Crystal record: K6IrCrF12 (R-3m)

K6IrCrF12 was modelled from K6RhCrF12 (R-3m; itself made from K3RhF6 by substitution) by replacing Rh by Ir.

How was it computed?
Structure relaxed by PBE in the program VASP. Also run on that structure: rSCAN (GPAW) and LDA (GPAW).

Computing times, on virtual CPUs of a shared server
Method | k-points | One run
PBE (VASP) | 4×4×4 | not given
LDA (GPAW) | 4×4×4 | 9.1 min on 8 CPUs
rSCAN (GPAW) | 4×4×4 | 45 min on 8 CPUs
One run is the wall time to compute the 20-atom cell from scratch, at fixed geometry with those k-points, plus any analysis of its bands, orbitals and charges, which differs between methods.

A machine-learned potential finds that this structure, once disturbed, distorts and gains at least 32 meV per atom. Spin-orbit coupling is left out of the properties listed below, though the crystal holds Ir. The spins were started parallel, and another order may lie lower.

Where are the atoms?
{"space_group": "R-3m (No. 166, hexagonal axes)", "abc_angstrom": [6.322, 6.322, 31.061], "angles": [90, 90, 120], "sites": [["F", "18h", 0.2881, 0.1441, 0.0358], ["F", "18h", 0.0312, 0.5156, 0.1288], ["K", "6c", 0, 0, 0.3756], ["K", "6c", 0, 0, 0.1259], ["K", "6c", 0, 0, 0.2526], ["Cr", "3a", 0, 0, 0], ["Ir", "3b", 0, 0, 0.5]]}

Cr has 6 F at 1.93 Å; Ir has 6 F at 2.03 Å.

What does the calculation predict?
Property | Method and value
Band gap (eV) | PBE gives 2.30, rSCAN gives 2.93, LDA gives 2.06
Formation energy (eV/atom) | PBE gives −2.526
Spin moment per atom (μB) | PBE gives 0.15, rSCAN gives 0.15, LDA gives 0.15
Volume per atom (Å³) | PBE gives 17.92
Harmonic-mean electron mass (m_e) | PBE gives 2.773, LDA gives 2.619

In PBE the valence edge is mainly Ir d and F p; the conduction edge is mainly Cr d. Local-orbital PBE in the program CP2K disagrees on the harmonic-mean electron mass, giving 4.102 m_e. The machine-learned potential SevenNet-l3i5 has no result, as it relaxes the crystal to another structure.